SrIrRh (Imma)

The starting structure is a calculated one from the Alexandria database (agm003611525).

Our DFT code relaxed the cell in r2SCAN, with our DFT code's soft PAW datasets, plane waves to 500 eV, Gaussian smearing of 0.1 eV. A copy was also relaxed with the hybrid HSE06 (our DFT code).

Computing times, on virtual CPUs of a shared AMD EPYC server
Method | k-points | One run
r2SCAN (our DFT code) | 10×10×10 | 1.7 min on 1 CPU
MS-B86bl (VASP) | 10×10×10 | not given
r2SCAN (our DFT code, second run) | 10×10×10 | 80 s on 1 CPU
HSE06 (our DFT code) | 8×8×8 | 60 s on 8 CPUs
PBEsol+DMFT (w2dynamics) | 8×8×8 | not given
One run is the wall time to compute the 6-atom cell from scratch, at fixed geometry with those k-points, plus any analysis of its bands, orbitals and charges, which differs between methods. DMFT's k-points and times are for primitive cells, which can have fewer atoms, and one run covers its bands and all the iterations of its loop.

The plasma energy is the unscreened one, from the bands' slopes on the Fermi surface, which was sampled on a fine grid of its own, and not on the k-mesh. It is not the plasmon's energy, which is shifted by transitions between bands. Among metals that have been measured, Drude fits to optical data mostly come within 10% of such values for simple and noble metals. They are up to about 40% lower for transition metals and their compounds, and lower still for strongly correlated ones. The mean over directions is a root mean square. Spin-orbit coupling can matter with Ir: in tests on metals with 5d elements, it lowered the plasma energy by 5% typically and 17% at most. The product ρλ of resistivity and mean free path follows from the Fermi surface alone, which was sampled on a fine grid of its own, and not on the k-mesh. It assumes one mean free path λ for all electrons, and gives neither ρ nor λ by itself. The smaller it is, the less resistivity a thin film's or wire's surfaces add. As a guide to real films it is rough: among metals that have been measured, fits to resistivity against thickness match it for some, and are larger for most, at times tenfold. The mean over directions is a harmonic one. Spin-orbit coupling can matter with Ir: in tests on W and Pt, it raised ρλ by 10 to 25%. HSE06 tends to make a metal's bands too wide and its moments too large, so a GGA is often nearer to measurement.

{"space_group": "Imma (No. 74)", "abc_angstrom": [5.287, 5.529, 7.79], "angles": [90, 90, 90], "sites": [["Sr", "4e", 0, 0.25, 0.6238], ["Rh", "4a", 0, 0, 0], ["Ir", "4c", 0.25, 0.25, 0.25]]}

At 0 K, PBEsol in our DFT code finds an imaginary vibration in a supercell of 48 atoms, which may only come from too few k-points, though HSE06 finds no imaginary vibration at the zone centre.

Property | Method and value
Formation energy (eV/atom) | r2SCAN gives −0.312, HSE06 gives −0.288
Volume per atom (Å³) | r2SCAN gives 18.98, HSE06 gives 18.81
Drude plasma energy (mean over directions), in eV | r2SCAN gives 3.99
Resistivity times mean free path, ρλ (mean over directions), in 10⁻¹⁶ Ω m² | r2SCAN gives 13.2

It has no band gap in r2SCAN, and the states at the Fermi level are mainly Ir d and Rh d. It has none in HSE06 either. Local-orbital PBEsol in the program CP2K disagrees on the formation energy, giving −0.114 eV/atom. MS-B86bl in the program VASP disagrees on the formation energy, giving −0.142 eV/atom. Dynamical mean-field theory (PBEsol+DMFT in w2dynamics; U = 4.5 eV and J = 0.67 eV on Rh d) describes the paramagnet at 600 K. Such results depend on U and J. The paramagnet is a Fermi liquid. It has a mass enhancement of 1.1 and no large unscreened d moment.